Orthorhombic Nb3PtN from first principles

Nb3PtN was built from V3PtN (Pmmm) by replacing V by Nb.

How was it computed?
Structure relaxed by r2SCAN in our DFT code. Relaxed separately: the hybrid HSE06 (our DFT code), PBEsol (our DFT code) and the machine-learned potential MACE-MPA-0.

Computing times, on virtual CPUs of a shared AMD EPYC server
Method | k-points | One run
r2SCAN (our DFT code) | 14×10×7 | 71 s on 1 CPU
r2SCAN (VASP) | 14×10×7 | not given
PBEsol (our DFT code) | 14×10×7 | 48 s on 1 CPU
MS-PBEl (VASP) | 14×10×7 | not given
r2SCAN+SOC (our DFT code) | 14×10×7 | 2.1 min on 2 CPUs
HSE06 (our DFT code) | 11×8×6 | 89 s on 4 CPUs
MACE-MPA-0 | n/a | under 1 s on 1 CPU
One run is the wall time to compute the 5-atom cell from scratch, at fixed geometry with those k-points, plus any analysis of its bands, orbitals and charges, which differs between methods.

A machine-learned potential finds that this structure, once disturbed, distorts and gains at least 7 meV per atom. HSE06 tends to make a metal's bands too wide and its moments too large, so a GGA is often nearer to measurement. The density of states is a broadened average over interpolated bands, and can be 20% or more from the value at the Fermi level itself.

What does the calculation predict?
Formation energy (eV/atom): r2SCAN gives −0.723, HSE06 gives −0.744, PBEsol gives −0.741, MACE-MPA-0 gives −0.691
Volume per atom (Å³): r2SCAN gives 14.85, HSE06 gives 14.70, PBEsol gives 14.50, MACE-MPA-0 gives 14.94
Bulk modulus (GPa): PBEsol gives 222, MACE-MPA-0 gives 214
Density of states at E_F (states/eV per atom): r2SCAN gives 0.72, HSE06 gives 0.45, PBEsol gives 0.76
Shear modulus (GPa): PBEsol gives 80, MACE-MPA-0 gives 67
Debye temperature from elasticity (K): PBEsol gives 368, MACE-MPA-0 gives 339
Highest phonon at Γ (cm⁻¹): PBEsol gives 647, MACE-MPA-0 gives 471

It has no band gap in r2SCAN, and the states at the Fermi level are mainly Nb d. It has none in HSE06 either.

What is known of its stability?
At 0 K, PBEsol finds no imaginary vibration at the zone centre, though MACE-MPA-0 finds a vibration that is very soft or unstable.

Where are the atoms?
Orthorhombic, Pmmm (No. 47), with a = 2.965 Å, b = 4.252 Å, c = 5.889 Å
N 1e (0, 1/2, 0)
Nb 1a (0, 0, 0), 2t (1/2, 1/2, 0.256)
Pt 1c (0, 0, 1/2)